Relaxed structures: CoSi2

In CoSi2, a fraction x of the Co atoms was replaced by Pt. Every composition used one cell of 12 atoms with 4 of these sites, and the atoms and the lattice relaxed.

CoSi2 (Fm-3m), relaxed in SOGGA (VASP):
{"group": "Fm-3m", "cell": {"a": 5.298}, "sites": [["Co", "4a", 0, 0, 0], ["Si", "8c", 0.25, 0.25, 0.25]]}

Co3PtSi8 (Pm-3m), relaxed in AM05 (VASP):
{"group": "Pm-3m", "cell": {"a": 5.41}, "sites": [["Co", "3c", 0, 0.5, 0.5], ["Pt", "1a", 0, 0, 0], ["Si", "8g", 0.2609, 0.2609, 0.2609]]}

Co3PtSi8 (Pm-3m), relaxed in SOGGA (VASP):
{"group": "Pm-3m", "cell": {"a": 5.405}, "sites": [["Co", "3c", 0, 0.5, 0.5], ["Pt", "1a", 0, 0, 0], ["Si", "8g", 0.2608, 0.2608, 0.2608]]}

Co3PtSi8 (Pm-3m), relaxed in HSE06 (our DFT code):
{"group": "Pm-3m", "cell": {"a": 5.405}, "sites": [["Co", "3c", 0, 0.5, 0.5], ["Pt", "1a", 0, 0, 0], ["Si", "8g", 0.2614, 0.2614, 0.2614]]}

Co3PtSi8 (Pm-3m), relaxed in HISS (our DFT code):
{"group": "Pm-3m", "cell": {"a": 5.376}, "sites": [["Co", "3c", 0, 0.5, 0.5], ["Pt", "1a", 0, 0, 0], ["Si", "8g", 0.2616, 0.2616, 0.2616]]}

CoPtSi4 (P4/mmm), relaxed in AM05 (VASP):
{"group": "P4/mmm", "cell": {"a": 3.811, "c": 5.778}, "sites": [["Co", "1d", 0.5, 0.5, 0.5], ["Pt", "1a", 0, 0, 0], ["Si", "4i", 0, 0.5, 0.2738]]}

CoPtSi4 (P4/mmm), relaxed in SOGGA (VASP):
{"group": "P4/mmm", "cell": {"a": 3.805, "c": 5.778}, "sites": [["Co", "1d", 0.5, 0.5, 0.5], ["Pt", "1a", 0, 0, 0], ["Si", "4i", 0, 0.5, 0.2738]]}

CoPtSi4 (P4/mmm), relaxed in HSE06 (our DFT code):
{"group": "P4/mmm", "cell": {"a": 3.809, "c": 5.779}, "sites": [["Co", "1d", 0.5, 0.5, 0.5], ["Pt", "1a", 0, 0, 0], ["Si", "4i", 0, 0.5, 0.2742]]}

CoPtSi4 (P4/mmm), relaxed in HISS (our DFT code):
{"group": "P4/mmm", "cell": {"a": 3.78, "c": 5.746}, "sites": [["Co", "1d", 0.5, 0.5, 0.5], ["Pt", "1a", 0, 0, 0], ["Si", "4i", 0, 0.5, 0.2745]]}

CoPt3Si8 (Pm-3m), relaxed in AM05 (VASP):
{"group": "Pm-3m", "cell": {"a": 5.63}, "sites": [["Co", "1b", 0.5, 0.5, 0.5], ["Pt", "3d", 0, 0, 0.5], ["Si", "8g", 0.2612, 0.2612, 0.2612]]}

CoPt3Si8 (Pm-3m), relaxed in SOGGA (VASP):
{"group": "Pm-3m", "cell": {"a": 5.624}, "sites": [["Co", "1b", 0.5, 0.5, 0.5], ["Pt", "3d", 0, 0, 0.5], ["Si", "8g", 0.2611, 0.2611, 0.2611]]}

CoPt3Si8 (Pm-3m), relaxed in HSE06 (our DFT code):
{"group": "Pm-3m", "cell": {"a": 5.632}, "sites": [["Co", "1b", 0.5, 0.5, 0.5], ["Pt", "3d", 0, 0, 0.5], ["Si", "8g", 0.2612, 0.2612, 0.2612]]}

CoPt3Si8 (Pm-3m), relaxed in HISS (our DFT code):
{"group": "Pm-3m", "cell": {"a": 5.602}, "sites": [["Co", "1b", 0.5, 0.5, 0.5], ["Pt", "3d", 0, 0, 0.5], ["Si", "8g", 0.2614, 0.2614, 0.2614]]}

PtSi2 (Fm-3m), relaxed in AM05 (VASP):
{"group": "Fm-3m", "cell": {"a": 5.744}, "sites": [["Pt", "4a", 0, 0, 0], ["Si", "8c", 0.25, 0.25, 0.25]]}

PtSi2 (Fm-3m), relaxed in SOGGA (VASP):
{"group": "Fm-3m", "cell": {"a": 5.738}, "sites": [["Pt", "4a", 0, 0, 0], ["Si", "8c", 0.25, 0.25, 0.25]]}
